Relaxed structures: Ta3Mo5

In Ta3Mo5, every Ta atom was replaced by Ti or Nb. Each began in the structure of Ta3Mo5, and the atoms and the lattice relaxed within its symmetry.

Ta3Mo5 (Amm2), relaxed in PBEsol (our DFT code):
{"group": "Amm2", "cell": {"a": 3.175, "b": 12.706, "c": 6.381}, "sites": [["Mo", "2a", 0, 0, 0.5146], ["Mo", "4d", 0, 0.2499, 0.0121], ["Mo", "4e", 0.5, 0.1263, 0.7562], ["Ta", "2a", 0, 0, 0.0006], ["Ta", "4e", 0.5, 0.1267, 0.2637]]}

Ta3Mo5 (Amm2), relaxed in AM05 (VASP):
{"group": "Amm2", "cell": {"a": 3.171, "b": 12.692, "c": 6.374}, "sites": [["Mo", "2a", 0, 0, 0.5146], ["Mo", "4d", 0, 0.2499, 0.012], ["Mo", "4e", 0.5, 0.1263, 0.7562], ["Ta", "2a", 0, 0, 0.0007], ["Ta", "4e", 0.5, 0.1267, 0.2636]]}

Ta3Mo5 (Amm2), relaxed in TM (VASP):
{"group": "Amm2", "cell": {"a": 3.192, "b": 12.769, "c": 6.417}, "sites": [["Mo", "2a", 0, 0, 0.5147], ["Mo", "4d", 0, 0.2497, 0.0121], ["Mo", "4e", 0.5, 0.1265, 0.7561], ["Ta", "2a", 0, 0, 0.0004], ["Ta", "4e", 0.5, 0.1266, 0.2637]]}

Ta3Mo5 (Amm2), relaxed in r2SCAN+SOC (our DFT code):
{"group": "Amm2", "cell": {"a": 3.195, "b": 12.782, "c": 6.427}, "sites": [["Mo", "2a", 0, 0, 0.5148], ["Mo", "4d", 0, 0.2496, 0.0125], ["Mo", "4e", 0.5, 0.1266, 0.7559], ["Ta", "2a", 0, 0, 0.9996], ["Ta", "4e", 0.5, 0.1266, 0.2639]]}

Ta3Mo5 (Amm2), relaxed in HSE06 (our DFT code):
{"group": "Amm2", "cell": {"a": 3.183, "b": 12.772, "c": 6.404}, "sites": [["Mo", "2a", 0, 0, 0.5162], ["Mo", "4d", 0, 0.2498, 0.0129], ["Mo", "4e", 0.5, 0.1268, 0.7549], ["Ta", "2a", 0, 0, 0.9982], ["Ta", "4e", 0.5, 0.1271, 0.2645]]}

Ti3Mo5 (Amm2), relaxed in PBEsol (our DFT code):
{"group": "Amm2", "cell": {"a": 3.12, "b": 12.552, "c": 6.291}, "sites": [["Mo", "2a", 0, 0, 0.516], ["Mo", "4d", 0, 0.2495, 0.0128], ["Mo", "4e", 0.5, 0.1265, 0.7555], ["Ti", "2a", 0, 0, 0.9957], ["Ti", "4e", 0.5, 0.1277, 0.2653]]}

Ti3Mo5 (Amm2), relaxed in r2SCAN+SOC (our DFT code):
{"group": "Amm2", "cell": {"a": 3.151, "b": 12.621, "c": 6.357}, "sites": [["Mo", "2a", 0, 0, 0.5184], ["Mo", "4d", 0, 0.2491, 0.013], ["Mo", "4e", 0.5, 0.1273, 0.7546], ["Ti", "2a", 0, 0, 0.9931], ["Ti", "4e", 0.5, 0.1273, 0.2662]]}

Ti3Mo5 (Amm2), relaxed in HSE06 (our DFT code):
{"group": "Amm2", "cell": {"a": 3.149, "b": 12.524, "c": 6.348}, "sites": [["Mo", "2a", 0, 0, 0.5205], ["Mo", "4d", 0, 0.2486, 0.0134], ["Mo", "4e", 0.5, 0.1282, 0.7542], ["Ti", "2a", 0, 0, 0.9887], ["Ti", "4e", 0.5, 0.1265, 0.2672]]}

Nb3Mo5 (Amm2), relaxed in PBEsol (our DFT code):
{"group": "Amm2", "cell": {"a": 3.171, "b": 12.721, "c": 6.366}, "sites": [["Mo", "2a", 0, 0, 0.5147], ["Mo", "4d", 0, 0.2494, 0.5109], ["Mo", "4e", 0.5, 0.1255, 0.7569], ["Nb", "2a", 0, 0, 0.0035], ["Nb", "4e", 0.5, 0.1271, 0.2626]]}

Nb3Mo5 (Amm2), relaxed in AM05 (VASP):
{"group": "Amm2", "cell": {"a": 3.166, "b": 12.698, "c": 6.358}, "sites": [["Mo", "2a", 0, 0, 0.5146], ["Mo", "4d", 0, 0.2495, 0.5108], ["Mo", "4e", 0.5, 0.1255, 0.7569], ["Nb", "2a", 0, 0, 0.0037], ["Nb", "4e", 0.5, 0.127, 0.2626]]}

Nb3Mo5 (Amm2), relaxed in TM (VASP):
{"group": "Amm2", "cell": {"a": 3.189, "b": 12.785, "c": 6.403}, "sites": [["Mo", "2a", 0, 0, 0.5149], ["Mo", "4d", 0, 0.2496, 0.5109], ["Mo", "4e", 0.5, 0.1257, 0.7568], ["Nb", "2a", 0, 0, 0.0032], ["Nb", "4e", 0.5, 0.127, 0.2628]]}

Nb3Mo5 (Amm2), relaxed in r2SCAN+SOC (our DFT code):
{"group": "Amm2", "cell": {"a": 3.197, "b": 12.808, "c": 6.417}, "sites": [["Mo", "2a", 0, 0, 0.5153], ["Mo", "4d", 0, 0.2495, 0.511], ["Mo", "4e", 0.5, 0.1257, 0.7565], ["Nb", "2a", 0, 0, 0.0027], ["Nb", "4e", 0.5, 0.1272, 0.2629]]}

Nb3Mo5 (Amm2), relaxed in HSE06 (our DFT code):
{"group": "Amm2", "cell": {"a": 3.181, "b": 12.737, "c": 6.392}, "sites": [["Mo", "2a", 0, 0, 0.5156], ["Mo", "4d", 0, 0.2496, 0.5114], ["Mo", "4e", 0.5, 0.1258, 0.7561], ["Nb", "2a", 0, 0, 0.0019], ["Nb", "4e", 0.5, 0.1274, 0.2632]]}
